Relaxed structures from a DFT study of Re on La's site in La2O3 (P-3m1)

They can include metastable forms and reference structures, such as a clean host or a free molecule. Learned potentials proposed many of the starting structures, and made any amorphous part.

A periodic cell (La47O72Re, atomic moments summing to 1.9 μB), relaxed in r2SCAN:
120
Lattice="-11.8058 -6.8161 0 0 -13.6322 0 -7.8705 0 12.2532" pbc="T T T"
O -11.809 -13.634 0.011
O -9.839 -10.214 -0.001
O -7.893 -6.811 0.023
O -10.014 -17.12 0.225
La -9.758 -14.68 1.509
La -5.839 -14.721 1.496
La -11.805 -11.362 1.491
La -7.845 -11.321 1.482
La -3.896 -11.296 1.49
La -9.877 -7.993 1.461
La -5.933 -7.939 1.495
La -2.033 -7.941 1.452
La -7.775 -4.507 1.512
La -3.912 -4.524 1.48
La -1.914 -1.084 1.493
Re -10.957 -17.666 1.863
O -11.83 -15.95 2.037
O -9.921 -5.656 2.028
O -7.798 -15.854 2.133
O -5.88 -12.46 2.145
O -1.971 -5.665 2.147
O -3.897 -2.256 2.147
O -2.171 -12.582 2.167
O -9.817 -12.453 2.16
O -11.803 -9.112 2.199
O -7.891 -9.072 2.164
O -3.968 -9.033 2.201
O -5.875 -5.668 2.162
O -11.735 -18.112 3.643
O -13.735 -14.763 3.905
O -9.827 -14.71 3.915
O -7.848 -11.334 3.94
O -9.845 -7.893 3.918
O -7.841 -4.559 3.921
O -3.926 -4.529 3.937
O -5.89 -14.754 3.956
O -11.798 -11.356 3.955
O -3.943 -11.298 3.988
O -13.747 -7.94 4
O -5.922 -7.939 3.965
La -13.752 -19.26 4.482
La -11.784 -15.861 4.622
La -7.877 -15.9 4.574
La -13.763 -12.484 4.588
La -9.813 -12.454 4.613
La -5.89 -12.476 4.595
La -11.795 -9.079 4.612
La -7.889 -9.065 4.6
La -3.922 -9.042 4.611
La -9.828 -5.652 4.629
La -5.876 -5.674 4.615
La -3.915 -2.264 4.592
O -9.906 -17.058 6.006
O -13.634 -17.017 6.024
O -11.768 -6.644 6.037
O -11.798 -13.659 6.096
O -7.882 -13.612 6.103
O -3.968 -13.597 6.138
O -13.788 -10.238 6.094
O -9.82 -10.196 6.086
O -7.913 -6.797 6.116
O -3.91 -6.822 6.088
O -5.917 -3.438 6.102
O -5.926 -10.207 6.178
La -15.814 -18.203 7.643
La -13.759 -14.759 7.606
La -9.848 -14.725 7.625
La -15.742 -11.372 7.607
La -11.815 -11.331 7.614
La -13.825 -7.91 7.583
La -9.834 -7.908 7.619
La -7.851 -4.562 7.62
La -11.84 -4.527 7.615
La -5.923 -1.136 7.595
La -7.886 -11.343 7.651
La -5.923 -8.003 7.656
O -15.746 -9.098 8.229
O -11.832 -9.037 8.192
O -7.898 -2.284 8.223
O -15.724 -15.917 8.276
O -11.803 -15.884 8.277
O -13.77 -12.499 8.259
O -9.852 -12.466 8.289
O -5.944 -12.505 8.316
O -7.903 -9.078 8.319
O -5.895 -5.735 8.276
O -13.831 -5.638 8.285
O -9.849 -5.632 8.264
O -13.788 -14.763 10.049
O -9.866 -14.734 10.03
O -15.755 -11.372 10.048
O -11.827 -11.352 10.025
O -17.696 -7.969 10.017
O -13.839 -7.903 10.016
O -9.853 -7.897 10.02
O -7.851 -4.596 10.041
O -17.727 -14.845 10.146
O -7.904 -11.356 10.11
O -11.847 -4.534 10.071
O -15.839 -18.16 10.152
La -15.694 -15.883 10.713
La -11.79 -15.881 10.721
La -17.715 -12.526 10.723
La -13.76 -12.481 10.716
La -15.748 -9.097 10.695
La -11.838 -9.057 10.683
La -13.818 -5.664 10.724
La -9.861 -5.645 10.711
La -7.892 -2.279 10.694
La -17.808 -19.386 10.8
La -9.856 -12.483 10.793
La -7.99 -9.102 10.803
O -10.124 -9.992 12.083
O -7.861 -0.319 12.076
O -15.752 -13.629 12.248
O -11.837 -13.633 12.151
O -13.827 -10.177 12.214
O -11.821 -6.803 12.241
O -9.844 -3.44 12.186
O -13.797 -17.037 12.251

A periodic cell (La47O72Re, charge -2, atomic moments summing to 1.9 μB), relaxed in r2SCAN:
120
Lattice="-11.8058 -6.8161 0 0 -13.6322 0 -7.8705 0 12.2532" pbc="T T T"
O -9.847 -10.244 0.014
O -3.963 -6.801 0.005
O -9.776 -16.997 0.074
La -9.735 -14.782 1.534
La -5.813 -14.712 1.524
La -11.797 -11.388 1.518
La -7.863 -11.341 1.508
La -3.903 -11.296 1.514
La -9.878 -7.985 1.499
La -2.019 -7.952 1.497
La -5.939 -7.929 1.517
La -3.925 -4.539 1.509
La -7.843 -4.443 1.536
La -1.904 -1.117 1.518
Re -10.871 -17.625 1.936
O -11.838 -15.862 2.033
O -9.837 -5.718 2.027
O -7.721 -15.819 2.208
O -2.228 -12.632 2.183
O -9.821 -12.477 2.186
O -5.889 -12.456 2.171
O -11.795 -9.131 2.236
O -7.892 -9.082 2.189
O -3.968 -9.034 2.227
O -5.886 -5.668 2.186
O -1.974 -5.676 2.185
O -3.893 -2.275 2.183
O -11.861 -18.19 3.703
O -13.74 -14.777 3.957
O -9.809 -14.704 3.994
O -5.862 -14.744 4.005
O -11.802 -11.369 3.988
O -7.855 -11.338 3.961
O -3.955 -11.297 4.007
O -13.745 -7.97 4.028
O -9.849 -7.907 3.965
O -5.924 -7.947 3.984
O -7.817 -4.558 4.001
O -3.921 -4.542 3.972
La -13.763 -19.28 4.513
La -9.875 -5.604 4.549
La -11.754 -15.939 4.55
La -7.872 -15.903 4.603
La -13.758 -12.506 4.624
La -9.814 -12.467 4.633
La -5.896 -12.474 4.625
La -11.789 -9.088 4.649
La -7.89 -9.068 4.629
La -3.929 -9.053 4.643
La -5.879 -5.686 4.633
La -3.917 -2.274 4.632
O -9.905 -17.071 6.058
O -13.702 -17.032 6.098
O -15.719 -13.646 6.112
O -7.861 -13.587 6.147
O -13.78 -10.247 6.132
O -9.81 -10.205 6.117
O -11.801 -6.708 6.105
O -5.891 -3.43 6.136
O -11.796 -13.62 6.161
O -3.977 -13.601 6.177
O -5.935 -10.221 6.182
O -7.87 -6.847 6.178
La -13.769 -14.782 7.618
La -9.862 -14.733 7.63
La -15.748 -11.36 7.638
La -11.812 -11.364 7.642
La -13.8 -7.919 7.605
La -9.811 -7.931 7.647
La -7.863 -4.565 7.613
La -11.831 -4.545 7.621
La -5.913 -1.108 7.639
La -15.788 -18.206 7.667
La -7.878 -11.354 7.696
La -5.944 -7.993 7.679
O -11.813 -9.064 8.226
O -7.895 -2.276 8.229
O -15.75 -15.923 8.292
O -11.808 -15.9 8.29
O -13.785 -12.508 8.282
O -9.844 -12.479 8.329
O -15.745 -9.088 8.262
O -13.81 -5.659 8.306
O -9.841 -5.659 8.283
O -5.898 -5.714 8.29
O -5.936 -12.485 8.362
O -7.89 -9.106 8.367
O -9.875 -14.749 10.045
O -13.809 -7.925 10.024
O -7.858 -4.576 10.029
O -15.793 -18.191 10.146
O -17.743 -14.798 10.14
O -13.795 -14.778 10.052
O -15.759 -11.364 10.068
O -11.832 -11.375 10.051
O -17.702 -7.95 10.058
O -9.832 -7.923 10.066
O -11.83 -4.547 10.076
O -7.906 -11.373 10.163
La -15.747 -15.911 10.749
La -11.814 -15.9 10.732
La -13.783 -12.507 10.733
La -15.742 -9.076 10.728
La -11.819 -9.077 10.708
La -13.802 -5.682 10.748
La -9.837 -5.664 10.733
La -7.891 -2.272 10.708
La -17.731 -12.512 10.752
La -9.86 -12.497 10.83
La -17.786 -19.332 10.889
La -7.936 -9.133 10.889
O -10.143 -10.04 12.121
O -7.887 -0.341 12.121
O -11.853 -13.653 12.164
O -15.71 -13.623 12.245
O -13.83 -10.181 12.238
O -15.714 -6.882 12.233
O -7.901 -6.75 12.232
O -9.838 -3.452 12.218
O -13.756 -17.012 12.251

A periodic cell (La47O72Re, charge -4, atomic moments summing to 1.9 μB), relaxed in r2SCAN:
120
Lattice="-11.8058 -6.8161 0 0 -13.6322 0 -7.8705 0 12.2532" pbc="T T T"
O -5.897 -17.035 -0.001
O -5.913 -10.198 0.028
O -3.987 -6.808 0.012
O -1.893 -3.459 0.045
O -7.983 -6.708 0.14
O -1.981 -12.541 1.18
La -9.781 -14.818 1.506
La -5.855 -14.772 1.507
La -11.791 -11.447 1.511
La -7.851 -11.347 1.508
La -3.903 -11.29 1.509
La -1.971 -8.029 1.53
La -5.944 -7.927 1.52
La -3.931 -4.57 1.508
La -7.944 -4.513 1.54
La -1.852 -1.238 1.516
La -9.936 -7.843 1.573
Re -12.042 -18.963 2.078
O -7.811 -15.908 2.214
O -11.753 -15.615 2.198
O -9.788 -12.524 2.166
O -5.88 -12.473 2.165
O -11.742 -9.223 2.197
O -7.9 -9.083 2.17
O -4.008 -9.069 2.211
O -5.917 -5.661 2.181
O -1.976 -5.708 2.181
O -3.911 -2.317 2.171
O -10.034 -5.453 2.315
O -3.848 -11.456 3.908
O -13.812 -7.976 3.945
O -13.811 -14.777 3.998
O -9.767 -14.78 3.982
O -5.835 -14.749 3.968
O -11.783 -11.421 3.969
O -7.847 -11.374 3.956
O -9.783 -7.949 4.007
O -5.931 -7.943 3.964
O -7.868 -4.572 3.98
O -3.926 -4.569 3.966
La -11.8 -15.885 4.5
La -13.555 -19.292 4.604
La -13.753 -12.513 4.624
La -9.815 -12.526 4.623
La -5.848 -12.501 4.606
La -11.794 -9.092 4.618
La -7.863 -9.112 4.622
La -3.94 -9.142 4.634
La -5.9 -5.687 4.626
La -3.911 -2.288 4.62
La -7.812 -15.905 4.663
La -9.83 -5.694 4.703
O -11.684 -18.073 5.277
O -11.784 -13.648 6.083
O -7.827 -13.62 6.14
O -5.88 -10.259 6.085
O -13.748 -10.238 6.103
O -9.834 -10.248 6.132
O -7.842 -6.837 6.146
O -3.943 -6.821 6.137
O -5.87 -3.435 6.126
O -14.068 -16.901 6.231
O -11.802 -7.137 6.192
O -4 -0.046 6.226
O -9.419 -3.217 6.276
La -15.728 -18.178 7.636
La -13.798 -14.814 7.591
La -15.709 -11.384 7.63
La -13.746 -7.954 7.631
La -9.854 -7.977 7.642
La -11.789 -4.513 7.626
La -7.837 -4.496 7.638
La -9.762 -14.786 7.669
La -11.765 -11.404 7.677
La -7.867 -11.38 7.676
La -5.936 -7.95 7.664
La -5.826 -1.096 7.663
O -9.842 -5.663 8.227
O -15.813 -15.898 8.321
O -11.769 -15.9 8.267
O -13.743 -12.513 8.269
O -9.806 -12.502 8.3
O -5.925 -12.467 8.348
O -11.813 -9.153 8.348
O -15.691 -9.141 8.29
O -7.877 -9.123 8.319
O -13.722 -5.671 8.274
O -5.859 -5.686 8.293
O -7.773 -2.224 8.384
O -13.769 -14.802 9.986
O -9.827 -7.898 10.027
O -7.857 -4.58 10.047
O -15.703 -18.213 10.057
O -17.762 -14.753 10.087
O -15.709 -11.379 10.068
O -11.768 -11.425 10.144
O -17.569 -7.933 10.053
O -13.821 -7.908 10.104
O -9.825 -14.749 10.154
O -7.888 -11.351 10.157
O -11.785 -4.534 10.151
La -15.758 -15.92 10.735
La -11.809 -15.864 10.747
La -13.747 -12.566 10.739
La -17.698 -12.505 10.741
La -15.727 -9.132 10.744
La -9.806 -5.672 10.733
La -17.717 -19.3 10.831
La -11.802 -9.082 10.755
La -7.904 -9.098 10.839
La -13.754 -5.65 10.752
La -7.784 -2.271 10.759
La -9.785 -12.485 10.934
O -17.423 -16.91 12.144
O -10.041 -9.888 12.102
O -19.43 -7.147 12.081
O -12.052 -13.787 12.153
O -15.689 -13.627 12.222
O -17.664 -10.299 12.187
O -7.876 -6.764 12.188

A periodic cell (La47O72Re, charge -3, atomic moments summing to 1 μB), relaxed in r2SCAN:
120
Lattice="-11.8058 -6.8161 0 0 -13.6322 0 -7.8705 0 12.2532" pbc="T T T"
O -9.847 -10.273 0.014
O -3.971 -6.802 -0.001
O -9.702 -16.97 0.054
La -9.773 -14.849 1.529
La -5.81 -14.72 1.521
La -11.792 -11.398 1.528
La -7.864 -11.368 1.512
La -3.894 -11.301 1.512
La -9.862 -7.995 1.516
La -2.004 -7.954 1.513
La -5.935 -7.938 1.525
La -7.906 -4.461 1.533
La -3.938 -4.542 1.516
La -1.893 -1.124 1.521
Re -10.771 -17.584 1.943
O -11.892 -15.864 2.083
O -9.845 -5.787 2.079
O -7.695 -15.816 2.215
O -2.217 -12.636 2.174
O -9.823 -12.475 2.201
O -5.878 -12.461 2.179
O -11.792 -9.141 2.244
O -7.877 -9.108 2.196
O -3.962 -9.043 2.232
O -5.87 -5.692 2.202
O -1.978 -5.671 2.192
O -3.883 -2.277 2.187
O -11.834 -18.191 3.697
O -13.755 -14.76 3.987
O -9.799 -14.705 4.043
O -5.851 -14.744 4.016
O -11.801 -11.368 4
O -7.846 -11.355 3.967
O -3.942 -11.306 4.011
O -13.739 -7.968 4.031
O -5.913 -7.967 3.993
O -9.835 -7.949 3.995
O -3.92 -4.539 3.981
O -7.8 -4.573 4.051
La -13.731 -19.27 4.501
La -11.753 -15.955 4.536
La -9.87 -5.618 4.534
La -7.873 -15.921 4.589
La -13.759 -12.5 4.633
La -9.812 -12.472 4.634
La -5.886 -12.479 4.633
La -7.875 -9.088 4.638
La -3.918 -9.064 4.65
La -5.869 -5.701 4.633
La -3.912 -2.274 4.635
La -11.788 -9.09 4.66
O -13.686 -17.051 6.093
O -9.906 -17.089 6.084
O -15.721 -13.65 6.121
O -13.78 -10.24 6.135
O -9.798 -10.221 6.136
O -11.804 -6.712 6.106
O -15.781 -20.427 6.196
O -11.797 -13.593 6.188
O -7.841 -13.581 6.173
O -5.932 -10.235 6.19
O -7.838 -6.887 6.207
O -5.867 -3.432 6.162
La -13.761 -14.782 7.617
La -9.858 -14.743 7.623
La -15.749 -11.358 7.642
La -11.807 -11.375 7.649
La -13.789 -7.921 7.61
La -9.8 -7.941 7.646
La -11.815 -4.552 7.618
La -7.856 -4.573 7.605
La -5.91 -1.122 7.641
La -15.779 -18.214 7.677
La -7.867 -11.369 7.702
La -5.932 -7.996 7.692
O -11.803 -9.068 8.227
O -7.893 -2.286 8.23
O -15.738 -15.934 8.293
O -11.804 -15.906 8.286
O -13.787 -12.509 8.281
O -9.834 -12.487 8.338
O -15.733 -9.086 8.273
O -13.8 -5.663 8.313
O -9.828 -5.675 8.284
O -5.892 -5.718 8.296
O -5.923 -12.495 8.378
O -7.882 -9.118 8.382
O -13.782 -14.78 10.039
O -9.869 -14.758 10.038
O -11.826 -11.381 10.047
O -13.798 -7.929 10.025
O -7.853 -4.582 10.024
O -15.778 -18.208 10.148
O -17.737 -14.799 10.143
O -15.757 -11.363 10.067
O -17.702 -7.96 10.063
O -9.824 -7.936 10.067
O -11.815 -4.555 10.07
O -7.891 -11.38 10.177
La -11.813 -15.909 10.731
La -13.782 -12.517 10.736
La -15.734 -9.075 10.736
La -11.812 -9.086 10.712
La -9.827 -5.673 10.737
La -7.892 -2.281 10.709
La -15.736 -15.919 10.773
La -17.723 -12.516 10.759
La -9.856 -12.504 10.834
La -13.786 -5.686 10.762
La -17.773 -19.345 10.893
La -7.925 -9.135 10.891
O -10.139 -10.069 12.111
O -7.892 -0.347 12.118
O -13.715 -16.997 12.222
O -11.842 -13.651 12.158
O -15.668 -13.612 12.219
O -13.815 -10.188 12.23
O -15.712 -6.915 12.216
O -7.919 -6.753 12.214
O -9.826 -3.453 12.214

A periodic cell (La47O72Re, charge -1, atomic moments summing to 2.8 μB), relaxed in r2SCAN:
120
Lattice="-11.8058 -6.8161 0 0 -13.6322 0 -7.8705 0 12.2532" pbc="T T T"
O -9.847 -10.242 0.003
O -9.895 -17.066 0.184
La -9.764 -14.727 1.526
La -5.838 -14.726 1.511
La -11.805 -11.377 1.504
La -7.856 -11.335 1.494
La -3.902 -11.306 1.504
La -9.88 -7.992 1.488
La -2.022 -7.95 1.479
La -5.928 -7.941 1.508
La -7.808 -4.501 1.529
La -3.917 -4.538 1.493
La -1.919 -1.107 1.504
Re -10.945 -17.669 1.886
O -11.843 -15.872 2.036
O -9.847 -5.72 2.033
O -7.778 -15.852 2.166
O -2.185 -12.604 2.171
O -9.822 -12.467 2.173
O -5.888 -12.467 2.157
O -11.807 -9.123 2.217
O -7.889 -9.08 2.173
O -3.964 -9.046 2.215
O -5.878 -5.675 2.177
O -1.973 -5.672 2.171
O -3.904 -2.271 2.165
O -11.778 -18.146 3.693
O -13.751 -14.765 3.942
O -7.851 -11.343 3.948
O -5.884 -14.755 3.975
O -9.821 -14.712 3.951
O -11.801 -11.366 3.974
O -3.945 -11.308 3.997
O -13.753 -7.955 4.009
O -5.921 -7.951 3.975
O -9.848 -7.922 3.954
O -7.833 -4.565 3.959
O -3.929 -4.539 3.955
La -13.749 -19.271 4.495
La -11.783 -15.892 4.581
La -7.878 -15.907 4.59
La -13.766 -12.494 4.612
La -9.814 -12.463 4.625
La -5.894 -12.482 4.609
La -11.799 -9.088 4.633
La -7.885 -9.076 4.615
La -3.927 -9.056 4.628
La -9.845 -5.651 4.587
La -5.879 -5.69 4.628
La -3.923 -2.272 4.613
O -9.899 -17.061 6.034
O -13.661 -17.026 6.058
O -11.796 -13.645 6.127
O -7.875 -13.606 6.122
O -13.787 -10.242 6.109
O -9.813 -10.218 6.106
O -7.891 -6.828 6.143
O -3.925 -6.832 6.105
O -11.791 -6.685 6.069
O -5.91 -3.435 6.117
O -3.974 -13.606 6.155
O -5.932 -10.221 6.178
La -13.771 -14.776 7.613
La -9.856 -14.733 7.632
La -15.747 -11.371 7.622
La -11.814 -11.354 7.63
La -13.813 -7.924 7.591
La -9.821 -7.928 7.631
La -7.862 -4.564 7.615
La -11.834 -4.537 7.617
La -5.922 -1.126 7.621
La -15.804 -18.208 7.657
La -7.882 -11.355 7.673
La -5.937 -8.003 7.673
O -15.749 -9.099 8.245
O -11.82 -9.057 8.207
O -7.898 -2.282 8.229
O -15.739 -15.924 8.287
O -11.811 -15.893 8.284
O -13.78 -12.51 8.27
O -9.847 -12.477 8.312
O -5.939 -12.501 8.34
O -7.898 -9.098 8.344
O -13.822 -5.653 8.291
O -9.848 -5.653 8.268
O -5.9 -5.728 8.283
O -9.875 -14.749 10.04
O -11.83 -11.369 10.04
O -17.697 -7.965 10.043
O -13.822 -7.919 10.013
O -9.844 -7.913 10.041
O -7.858 -4.584 10.028
O -15.82 -18.176 10.149
O -17.735 -14.829 10.148
O -13.8 -14.776 10.057
O -15.758 -11.374 10.056
O -7.898 -11.365 10.14
O -11.837 -4.542 10.069
La -15.723 -15.9 10.736
La -11.805 -15.896 10.728
La -17.731 -12.52 10.736
La -13.772 -12.495 10.724
La -15.743 -9.091 10.711
La -11.829 -9.071 10.694
La -13.808 -5.678 10.736
La -9.847 -5.655 10.721
La -7.892 -2.277 10.702
La -17.794 -19.37 10.844
La -9.853 -12.496 10.81
La -7.968 -9.117 10.844
O -10.131 -10.022 12.099
O -7.881 -0.326 12.094
O -13.784 -17.034 12.25
O -11.847 -13.647 12.161
O -13.826 -10.183 12.227
O -15.714 -6.857 12.239
O -11.83 -6.802 12.243
O -7.886 -6.764 12.237
O -9.845 -3.449 12.203
O -15.736 -13.629 12.252

A periodic cell (La47O72Re, charge +1, atomic moments summing to 1 μB), relaxed in r2SCAN:
120
Lattice="-11.8058 -6.8161 0 0 -13.6322 0 -7.8705 0 12.2532" pbc="T T T"
O -5.933 -17.04 0.007
O -7.892 -13.622 0
O -9.823 -10.165 0.014
O -3.914 -6.817 0.008
O -11.795 -13.691 0.052
O -7.936 -6.765 0.063
O -10.1 -17.165 0.24
La -9.867 -8.003 1.444
La -2.044 -7.927 1.432
La -5.839 -14.717 1.493
La -9.738 -14.641 1.464
La -11.801 -11.353 1.485
La -7.832 -11.307 1.482
La -3.893 -11.298 1.494
La -5.926 -7.936 1.494
La -7.735 -4.502 1.465
La -3.898 -4.516 1.474
La -1.913 -1.079 1.493
Re -11.05 -17.715 1.869
O -11.77 -16.044 2.058
O -7.82 -15.861 2.096
O -5.877 -12.459 2.142
O -9.807 -12.446 2.142
O -5.87 -5.657 2.144
O -1.963 -5.662 2.138
O -9.975 -5.552 2.05
O -3.897 -2.249 2.141
O -2.16 -12.575 2.174
O -11.794 -9.108 2.188
O -7.887 -9.06 2.163
O -3.965 -9.028 2.194
O -11.76 -18.123 3.672
O -13.71 -14.775 3.874
O -5.898 -14.758 3.941
O -9.849 -14.728 3.868
O -11.791 -11.358 3.941
O -7.849 -11.325 3.94
O -9.842 -7.859 3.89
O -7.872 -4.56 3.871
O -3.925 -4.53 3.929
O -3.947 -11.292 3.983
O -13.744 -7.943 3.994
O -5.922 -7.925 3.958
La -13.776 -19.272 4.501
La -7.884 -15.899 4.552
La -13.758 -12.486 4.576
La -9.811 -12.465 4.6
La -5.893 -12.475 4.59
La -11.787 -9.078 4.6
La -7.891 -9.054 4.594
La -3.92 -9.033 4.601
La -5.888 -5.657 4.601
La -3.914 -2.265 4.585
La -11.788 -15.848 4.687
La -9.822 -5.654 4.696
O -13.643 -17.004 6.038
O -9.898 -17.048 5.998
O -11.793 -13.679 6.076
O -15.703 -13.637 6.082
O -7.902 -13.628 6.083
O -3.955 -13.587 6.115
O -13.776 -10.241 6.09
O -9.829 -10.18 6.076
O -7.931 -6.763 6.096
O -11.76 -6.653 6.056
O -5.937 -3.445 6.085
O -5.916 -10.19 6.173
La -15.812 -18.192 7.63
La -13.759 -14.749 7.616
La -9.834 -14.718 7.635
La -15.729 -11.373 7.591
La -11.812 -11.32 7.61
La -7.889 -11.332 7.632
La -5.917 -8.001 7.646
La -13.821 -7.909 7.584
La -9.845 -7.903 7.624
La -7.838 -4.554 7.634
La -11.843 -4.52 7.633
La -5.921 -1.137 7.58
O -15.742 -9.099 8.215
O -11.837 -9.034 8.207
O -7.891 -2.282 8.235
O -15.72 -15.907 8.28
O -11.796 -15.878 8.281
O -13.76 -12.491 8.264
O -9.851 -12.46 8.279
O -5.944 -12.503 8.287
O -7.901 -9.065 8.299
O -5.885 -5.733 8.275
O -13.831 -5.634 8.286
O -9.846 -5.616 8.266
O -9.852 -14.724 10.042
O -15.75 -11.369 10.044
O -11.815 -11.343 10.033
O -17.686 -7.967 9.999
O -13.841 -7.894 10.033
O -9.855 -7.885 10.016
O -17.72 -14.842 10.148
O -13.781 -14.754 10.057
O -7.905 -11.351 10.084
O -7.838 -4.598 10.067
O -11.848 -4.528 10.082
O -15.836 -18.151 10.152
La -15.683 -15.871 10.697
La -11.777 -15.865 10.728
La -17.695 -12.525 10.709
La -13.747 -12.467 10.717
La -15.747 -9.102 10.681
La -11.835 -9.054 10.691
La -13.818 -5.655 10.711
La -9.86 -5.635 10.71
La -7.88 -2.27 10.702
La -17.809 -19.385 10.763
La -9.849 -12.474 10.784
La -7.99 -9.097 10.775
O -10.093 -9.969 12.099
O -7.822 -0.297 12.087
O -11.832 -13.629 12.155
O -13.825 -10.175 12.212
O -9.839 -3.434 12.187

A periodic cell (La47O72Re, charge +3, atomic moments summing to 1 μB), relaxed in r2SCAN:
120
Lattice="-11.8058 -6.8161 0 0 -13.6322 0 -7.8705 0 12.2532" pbc="T T T"
O -7.9 -13.628 0.003
O -11.807 -19.771 0.139
O -10.325 -17.366 0.139
O -3.749 -13.528 0.141
O -1.489 -10.552 0.14
O -8.062 -6.716 0.142
O -11.803 -13.882 0.165
Re -11.809 -18.185 1.276
La -9.867 -14.77 1.487
La -5.9 -14.771 1.487
La -11.812 -11.364 1.49
La -7.867 -11.359 1.518
La -3.877 -11.399 1.51
La -1.946 -7.957 1.466
La -9.821 -7.89 1.522
La -5.908 -7.949 1.487
La -7.939 -4.581 1.497
La -3.944 -4.545 1.477
La -1.987 -1.079 1.508
O -7.91 -15.932 2.023
O -3.903 -9.12 2.02
O -11.804 -9.032 2.004
O -9.835 -12.533 2.14
O -5.869 -12.477 2.136
O -7.909 -9.069 2.144
O -5.949 -5.662 2.107
O -1.973 -5.722 2.105
O -3.901 -2.25 2.113
O -11.807 -16.591 2.227
O -1.463 -12.237 2.254
O -10.353 -5.425 2.255
O -13.679 -14.815 3.809
O -9.933 -14.812 3.842
O -13.79 -7.889 3.847
O -7.95 -4.601 3.84
O -5.913 -14.777 3.886
O -11.812 -11.356 3.882
O -3.862 -11.413 3.868
O -5.894 -7.954 3.884
O -9.827 -7.885 3.877
O -3.94 -4.549 3.896
O -7.872 -11.366 3.992
La -7.892 -15.929 4.578
La -13.781 -12.518 4.565
La -9.872 -12.522 4.582
La -5.867 -12.514 4.582
La -11.819 -9.073 4.58
La -7.867 -9.056 4.595
La -3.906 -9.086 4.575
La -5.921 -5.673 4.567
La -3.929 -2.275 4.581
La -13.763 -19.337 4.722
La -9.844 -5.681 4.724
La -11.817 -15.885 4.766
O -11.81 -18.167 5.017
O -11.849 -13.663 6.043
O -7.896 -13.745 6.097
O -15.681 -13.649 6.058
O -13.787 -10.199 6.071
O -9.932 -10.174 6.101
O -5.807 -10.179 6.091
O -7.865 -6.781 6.053
O -5.94 -3.449 6.062
O -3.904 -0.027 6.053
O -14.033 -16.828 6.178
O -11.846 -7.144 6.169
O -9.545 -3.265 6.18
La -7.876 -11.365 7.528
La -15.756 -18.078 7.626
La -9.741 -14.809 7.649
La -13.765 -14.736 7.639
La -15.739 -11.363 7.605
La -11.812 -11.338 7.625
La -13.817 -7.953 7.63
La -9.918 -8.021 7.641
La -5.891 -7.973 7.628
La -7.849 -4.582 7.627
La -11.808 -4.543 7.592
La -5.923 -1.153 7.627
O -9.861 -12.504 8.208
O -5.891 -12.509 8.2
O -7.873 -9.081 8.21
O -9.879 -5.717 8.247
O -13.784 -5.632 8.245
O -11.76 -15.92 8.255
O -13.761 -12.445 8.314
O -15.798 -9.105 8.309
O -5.863 -5.727 8.303
O -15.718 -15.821 8.392
O -11.899 -9.106 8.387
O -7.808 -2.351 8.392
O -7.874 -11.369 9.872
O -15.783 -18.105 10.134
O -13.677 -14.713 10.146
O -15.745 -11.368 10.077
O -13.878 -7.886 10.136
O -7.878 -4.677 10.137
O -11.806 -4.551 10.086
O -17.704 -14.846 10.166
O -9.743 -14.764 10.16
O -11.763 -11.315 10.157
O -9.878 -8.037 10.151
O -17.787 -7.925 10.167
La -17.743 -19.276 10.65
La -11.732 -15.929 10.73
La -15.615 -15.82 10.745
La -17.654 -12.552 10.736
La -9.806 -12.468 10.653
La -13.757 -12.418 10.746
La -7.877 -9.158 10.669
La -15.824 -9.114 10.744
La -11.957 -9.025 10.742
La -9.897 -5.738 10.721
La -13.797 -5.601 10.723
La -7.856 -2.447 10.745
O -13.748 -17.04 12.21
O -17.699 -10.246 12.228
O -13.808 -10.221 12.217
O -11.801 -6.811 12.235
O -9.85 -3.437 12.217
